Relaxed structures: Mo4N3

In Mo4N3, every Mo atom was replaced by Nb or W. Each began in the structure of Mo4N3, and the atoms and the lattice relaxed within its symmetry.

Mo4N3 (I4/mmm), unstable to distortion according to a learned potential, relaxed in LDA (Quantum ESPRESSO):
{"group": "I4/mmm", "cell": {"a": 4.205, "c": 8.361}, "sites": [["Mo", "4c", 0, 0.5, 0], ["Mo", "4e", 0, 0, 0.2625], ["N", "2a", 0, 0, 0], ["N", "4d", 0, 0.5, 0.25]]}

Nb4N3 (I4/mmm), relaxed in LDA (Quantum ESPRESSO):
{"group": "I4/mmm", "cell": {"a": 4.336, "c": 8.534}, "sites": [["N", "2a", 0, 0, 0], ["N", "4d", 0, 0.5, 0.25], ["Nb", "4c", 0, 0.5, 0], ["Nb", "4e", 0, 0, 0.2527]]}

W4N3 (I4/mmm), unstable to distortion according to a learned potential, relaxed in LDA (Quantum ESPRESSO):
{"group": "I4/mmm", "cell": {"a": 4.201, "c": 8.527}, "sites": [["N", "2a", 0, 0, 0], ["N", "4d", 0, 0.5, 0.25], ["W", "4c", 0, 0.5, 0], ["W", "4e", 0, 0, 0.272]]}

Nb4N3 (I4/mmm), held on the lattice of Mo4N3, relaxed in LDA (Quantum ESPRESSO):
{"group": "I4/mmm", "cell": {"a": 4.205, "c": 8.361}, "sites": [["N", "2a", 0, 0, 0], ["N", "4d", 0, 0.5, 0.25], ["Nb", "4c", 0, 0.5, 0], ["Nb", "4e", 0, 0, 0.2549]]}
